LuMn6Sn4Ge2 (P6/mmm)

The starting structure is Materials Project mp-1210833.

VASP relaxed the atoms and the lattice in PBE, with PBE PAW potentials (Mn_pv, Ge_d, Sn_d, Lu_3), a 520 eV cutoff, Gaussian smearing of 0.1 eV and 6×6×3 k-points along the computed cell's own vectors. The spins are collinear and spin–orbit coupling is left out, so no moment has an orbital part. An atom's moment is the part within a sphere round it, so the atoms' moments needn't add up to the cell's. In a test, such moments on V to Ni lay typically 0.2 to 0.4 μB from measured ordered moments. In a test, a search of spin orders like the one below ended with antiparallel spins for three in four known antiferromagnets, and with parallel ones for seven in eight ferromagnets.

Computing times, on virtual CPUs of a shared server
Method | k-points | Work | Runs | Total CPU time
PBE (VASP) | 6×6×3 | 1 cell of 13 atoms, relaxed | 5 | 4.2 h
A total includes any relaxation, mostly from another method's geometry, and further runs for band edges, spin states, other properties or references, whose cells and meshes can differ.

The PBE formation energy is against the pure elements, each relaxed by the same method, and has no fitted corrections. In a test on known compounds, such values lay typically 0.05 eV per atom from measured enthalpies, and over 0.18 in one case of ten. It doesn't show whether the crystal is stable against other compounds.

The crystal is hexagonal, P6/mmm (No. 191), with a = 5.330 Å, c = 8.681 Å. These and the sites are of the conventional cell, and the computed one has 13 atoms.

Element | Site | Position | Spin moment in PBE (μB)
Mn | 6i | 0, 1/2, 0.2321 | 2.26
Ge | 2c | 1/3, 2/3, 0 | −0.12
Sn | 2d | 1/3, 2/3, 1/2 | −0.11
Sn | 2e | 0, 0, 0.3325 | −0.12
Lu | 1a | 0, 0, 0 | −0.28

Net spin moment of the 13-atom cell: PBE gives 12.64 μB
Formation energy: PBE gives −0.202 eV/atom
Volume: PBE gives 16.43 Å³ per atom

In PBE the state given has parallel spins, and no gap or one of under 0.1 eV. Its spins started with sizes of 4 μB on Mn. The crystal was first relaxed from a start with parallel spins, and two other patterns of signs were then tried at that geometry. The first state is the one given. The nearest other had antiparallel spins that cancel, and lay 22 meV per atom of Mn above it. An order that wasn't tried may lie lower. The relaxation kept the symmetry of the atoms and their starting spins. Any distortions of under 0.02 Å were then averaged out.